Relaxed structures: Sr3Zn4Si2

Biaxial strain was applied to Sr3Zn4Si2 in the (001) plane. Positive strain is tensile. Indices refer to the conventional cell of the ordered crystal (C2/m). The atoms and the rest of the lattice relaxed, so that the only stress is the imposed one.

Sr3Zn4Si2 (C2/m), relaxed in PBEsol (VASP):
{"group": "C2/m", "cell": {"a": 11.507, "b": 4.298, "c": 8.695, "beta": 101.89}, "sites": [["Si", "4i", 0.109, 0.5, 0.2752], ["Sr", "2a", 0, 0, 0], ["Sr", "4i", 0.1677, 0.5, 0.6611], ["Zn", "4i", 0.0522, 0, 0.3826], ["Zn", "4i", 0.2215, 0.5, 0.0635]]}

Sr3Zn4Si2 (C2/m), relaxed in LDA (SIESTA):
{"group": "C2/m", "cell": {"a": 11.251, "b": 4.283, "c": 8.621, "beta": 103.41}, "sites": [["Si", "4i", 0.1088, 0.5, 0.2749], ["Sr", "2a", 0, 0, 0], ["Sr", "4i", 0.1675, 0.5, 0.6618], ["Zn", "4i", 0.0524, 0, 0.385], ["Zn", "4i", 0.2208, 0.5, 0.0605]]}

Sr3Zn4Si2 (C2/m), +0.75% biaxial strain in the (001) plane, relaxed in r2SCAN (VASP):
{"group": "C2/m", "cell": {"a": 11.797, "b": 4.346, "c": 8.743, "beta": 100.87}, "sites": [["Si", "4i", 0.1096, 0.5, 0.2757], ["Sr", "2a", 0, 0, 0], ["Sr", "4i", 0.1675, 0.5, 0.6613], ["Zn", "4i", 0.0526, 0, 0.3823], ["Zn", "4i", 0.2214, 0.5, 0.0644]]}

Sr3Zn4Si2 (C2/m), +0.75% biaxial strain in the (001) plane, relaxed in PBEsol (VASP):
{"group": "C2/m", "cell": {"a": 11.594, "b": 4.331, "c": 8.661, "beta": 101.84}, "sites": [["Si", "4i", 0.1088, 0.5, 0.2754], ["Sr", "2a", 0, 0, 0], ["Sr", "4i", 0.1681, 0.5, 0.6615], ["Zn", "4i", 0.0522, 0, 0.3827], ["Zn", "4i", 0.2213, 0.5, 0.0633]]}

Sr3Zn4Si2 (C2/m), +0.75% biaxial strain in the (001) plane, relaxed in LDA (SIESTA):
{"group": "C2/m", "cell": {"a": 11.338, "b": 4.315, "c": 8.589, "beta": 103.4}, "sites": [["Si", "4i", 0.1089, 0.5, 0.2751], ["Sr", "2a", 0, 0, 0], ["Sr", "4i", 0.1678, 0.5, 0.6622], ["Zn", "4i", 0.0524, 0, 0.385], ["Zn", "4i", 0.2208, 0.5, 0.0603]]}

Sr3Zn4Si2 (C2/m), +1.5% biaxial strain in the (001) plane, relaxed in r2SCAN (VASP):
{"group": "C2/m", "cell": {"a": 11.885, "b": 4.378, "c": 8.709, "beta": 100.85}, "sites": [["Si", "4i", 0.1092, 0.5, 0.2758], ["Sr", "2a", 0, 0, 0], ["Sr", "4i", 0.168, 0.5, 0.6617], ["Zn", "4i", 0.0523, 0, 0.3824], ["Zn", "4i", 0.221, 0.5, 0.0643]]}

Sr3Zn4Si2 (C2/m), +1.5% biaxial strain in the (001) plane, relaxed in PBEsol (VASP):
{"group": "C2/m", "cell": {"a": 11.68, "b": 4.363, "c": 8.627, "beta": 101.78}, "sites": [["Si", "4i", 0.1086, 0.5, 0.2755], ["Sr", "2a", 0, 0, 0], ["Sr", "4i", 0.1684, 0.5, 0.662], ["Zn", "4i", 0.0524, 0, 0.3829], ["Zn", "4i", 0.2211, 0.5, 0.0631]]}

Sr3Zn4Si2 (C2/m), +1.5% biaxial strain in the (001) plane, relaxed in LDA (SIESTA):
{"group": "C2/m", "cell": {"a": 11.422, "b": 4.347, "c": 8.558, "beta": 103.38}, "sites": [["Si", "4i", 0.1089, 0.5, 0.2752], ["Sr", "2a", 0, 0, 0], ["Sr", "4i", 0.168, 0.5, 0.6627], ["Zn", "4i", 0.0525, 0, 0.3851], ["Zn", "4i", 0.2209, 0.5, 0.0601]]}

Sr3Zn4Si2 (C2/m), +2.25% biaxial strain in the (001) plane, relaxed in r2SCAN (VASP):
{"group": "C2/m", "cell": {"a": 11.973, "b": 4.41, "c": 8.677, "beta": 100.83}, "sites": [["Si", "4i", 0.1092, 0.5, 0.2759], ["Sr", "2a", 0, 0, 0], ["Sr", "4i", 0.1682, 0.5, 0.6621], ["Zn", "4i", 0.0527, 0, 0.3827], ["Zn", "4i", 0.2212, 0.5, 0.0646]]}

Sr3Zn4Si2 (C2/m), +2.25% biaxial strain in the (001) plane, relaxed in PBEsol (VASP):
{"group": "C2/m", "cell": {"a": 11.766, "b": 4.395, "c": 8.594, "beta": 101.71}, "sites": [["Si", "4i", 0.1084, 0.5, 0.2756], ["Sr", "2a", 0, 0, 0], ["Sr", "4i", 0.1687, 0.5, 0.6625], ["Zn", "4i", 0.0526, 0, 0.3832], ["Zn", "4i", 0.2208, 0.5, 0.0629]]}

Sr3Zn4Si2 (C2/m), +2.25% biaxial strain in the (001) plane, relaxed in LDA (SIESTA):
{"group": "C2/m", "cell": {"a": 11.506, "b": 4.379, "c": 8.527, "beta": 103.34}, "sites": [["Si", "4i", 0.109, 0.5, 0.2754], ["Sr", "2a", 0, 0, 0], ["Sr", "4i", 0.1681, 0.5, 0.6631], ["Zn", "4i", 0.0527, 0, 0.3854], ["Zn", "4i", 0.2211, 0.5, 0.0601]]}

Sr3Zn4Si2 (C2/m), +2.25% biaxial strain in the (001) plane, other dimensions held, relaxed in r2SCAN (VASP):
{"group": "C2/m", "cell": {"a": 11.972, "b": 4.41, "c": 8.787, "beta": 101.13}, "sites": [["Si", "4i", 0.1099, 0.5, 0.2757], ["Sr", "2a", 0, 0, 0], ["Sr", "4i", 0.1675, 0.5, 0.6613], ["Zn", "4i", 0.0529, 0, 0.3825], ["Zn", "4i", 0.2214, 0.5, 0.0649]]}

Sr3Zn4Si2 (C2/m), +2.25% biaxial strain in the (001) plane, other dimensions held, relaxed in PBEsol (VASP):
{"group": "C2/m", "cell": {"a": 11.766, "b": 4.395, "c": 8.704, "beta": 102.15}, "sites": [["Si", "4i", 0.109, 0.5, 0.2754], ["Sr", "2a", 0, 0, 0], ["Sr", "4i", 0.1682, 0.5, 0.6617], ["Zn", "4i", 0.0526, 0, 0.383], ["Zn", "4i", 0.2208, 0.5, 0.0631]]}

Sr3Zn4Si2 (C2/m), +2.25% biaxial strain in the (001) plane, other dimensions held, relaxed in LDA (SIESTA):
{"group": "C2/m", "cell": {"a": 11.508, "b": 4.379, "c": 8.63, "beta": 103.66}, "sites": [["Si", "4i", 0.1091, 0.5, 0.2751], ["Sr", "2a", 0, 0, 0], ["Sr", "4i", 0.168, 0.5, 0.6623], ["Zn", "4i", 0.0524, 0, 0.3853], ["Zn", "4i", 0.221, 0.5, 0.0602]]}
